Relaxed structures: CaYAuSn

Films of CaYAuSn with (110) faces were cut to different thicknesses. Each has the bulk's composition, and bare surfaces. The in-plane lattice was held at the bulk's, and all atoms relaxed.

The (110) surface of CaYAuSn (F-43m), 5.2 Å film, relaxed in r2SCAN:
8
Lattice="7.4042 0 0 0 5.2355 0 0 0 15.5862" pbc="T T F"
Ca 3.657 2.618 6.141
Sn 1.555 0 6.296
Au 5.889 0 6.812
Y 0.006 2.618 6.931
Y 3.708 0 8.655
Au 2.187 2.618 8.774
Sn 5.257 2.618 9.291
Ca 7.359 0 9.445

The (110) surface of CaYAuSn (F-43m), 5.2 Å film, relaxed in PBEsol:
8
Lattice="7.315 0 0 0 5.1725 0 0 0 15.5862" pbc="T T F"
Ca 3.632 2.586 6.146
Sn 1.538 0 6.324
Au 5.815 0 6.849
Y 7.303 2.586 6.919
Y 3.645 0 8.668
Au 2.157 2.586 8.738
Sn 5.196 2.586 9.262
Ca 7.289 0 9.44

The (110) surface of CaYAuSn (F-43m), 7.8 Å film, relaxed in r2SCAN:
12
Lattice="7.4042 0 0 0 5.2355 0 0 0 18.1725" pbc="T T F"
Sn 1.737 0 6.25
Ca 3.699 2.618 6.269
Y 0.079 2.618 6.747
Au 5.613 0 6.855
Ca 0.058 0 9.086
Y 3.604 0 9.086
Au 2.015 2.618 9.086
Sn 5.386 2.618 9.086
Au 5.613 0 11.317
Y 0.079 2.618 11.425
Sn 1.737 0 11.923
Ca 3.699 2.618 11.903

The (110) surface of CaYAuSn (F-43m), 7.8 Å film, relaxed in PBEsol:
12
Lattice="7.315 0 0 0 5.1725 0 0 0 18.1725" pbc="T T F"
Sn 1.717 0 6.284
Ca 3.661 2.586 6.29
Y 0.06 2.586 6.759
Au 5.549 0 6.881
Ca 0.064 0 9.086
Y 3.557 0 9.086
Au 2.003 2.586 9.086
Sn 5.321 2.586 9.086
Au 5.549 0 11.291
Y 0.06 2.586 11.414
Sn 1.717 0 11.888
Ca 3.661 2.586 11.882

The (110) surface of CaYAuSn (F-43m), 10.3 Å film, relaxed in r2SCAN:
16
Lattice="7.4042 0 0 0 5.2355 0 0 0 20.7587" pbc="T T F"
Sn 1.666 0 6.21
Ca 3.687 2.618 6.2
Y 0.057 2.618 6.667
Au 5.697 0 6.777
Au 2.068 2.618 8.834
Y 3.607 0 8.902
Sn 5.46 2.618 9.044
Ca 7.375 0 9.172
Ca 3.673 2.618 11.587
Sn 1.758 0 11.714
Au 5.77 0 11.925
Y 7.309 2.618 11.857
Au 1.995 2.618 13.982
Y 3.759 0 14.092
Sn 5.368 2.618 14.549
Ca 7.389 0 14.559

The (110) surface of CaYAuSn (F-43m), 10.3 Å film, relaxed in PBEsol:
16
Lattice="7.315 0 0 0 5.1725 0 0 0 20.7587" pbc="T T F"
Sn 1.666 0 6.287
Ca 3.652 2.586 6.251
Y 0.042 2.586 6.686
Au 5.623 0 6.839
Au 2.012 2.586 8.883
Y 3.569 0 8.971
Sn 5.396 2.586 9.039
Ca 7.3 0 9.186
Ca 3.642 2.586 11.572
Sn 1.739 0 11.719
Y 7.226 2.586 11.787
Au 5.669 0 11.876
Au 1.966 2.586 13.92
Y 3.7 0 14.073
Ca 7.31 0 14.507
Sn 5.323 2.586 14.471

The (110) surface of CaYAuSn (F-43m), 12.9 Å film, relaxed in r2SCAN:
20
Lattice="7.4042 0 0 0 5.2355 0 0 0 23.3449" pbc="T T F"
Sn 1.692 0 6.224
Ca 3.702 2.618 6.22
Y 0.092 2.618 6.7
Au 5.737 0 6.781
Y 3.612 0 8.884
Sn 5.441 2.618 9.039
Au 1.921 2.618 9.054
Ca 7.393 0 9.192
Sn 1.956 0 11.672
Au 5.492 0 11.672
Ca 3.716 2.618 11.672
Y 7.398 2.618 11.672
Ca 7.393 0 14.153
Au 1.921 2.618 14.291
Sn 5.441 2.618 14.306
Y 3.612 0 14.46
Au 5.737 0 16.564
Y 0.092 2.618 16.645
Sn 1.692 0 17.121
Ca 3.702 2.618 17.125

The (110) surface of CaYAuSn (F-43m), 12.9 Å film, relaxed in PBEsol:
20
Lattice="7.315 0 0 0 5.1725 0 0 0 23.3449" pbc="T T F"
Sn 1.667 0 6.29
Ca 3.664 2.586 6.277
Y 0.073 2.586 6.742
Au 5.679 0 6.845
Y 3.572 0 8.927
Au 1.915 2.586 9.076
Sn 5.38 2.586 9.07
Ca 7.312 0 9.23
Sn 1.94 0 11.672
Au 5.364 0 11.672
Ca 3.666 2.586 11.672
Y 7.313 2.586 11.672
Ca 7.312 0 14.115
Au 1.915 2.586 14.269
Sn 5.38 2.586 14.275
Y 3.572 0 14.418
Au 5.679 0 16.5
Y 0.073 2.586 16.603
Sn 1.667 0 17.054
Ca 3.664 2.586 17.068
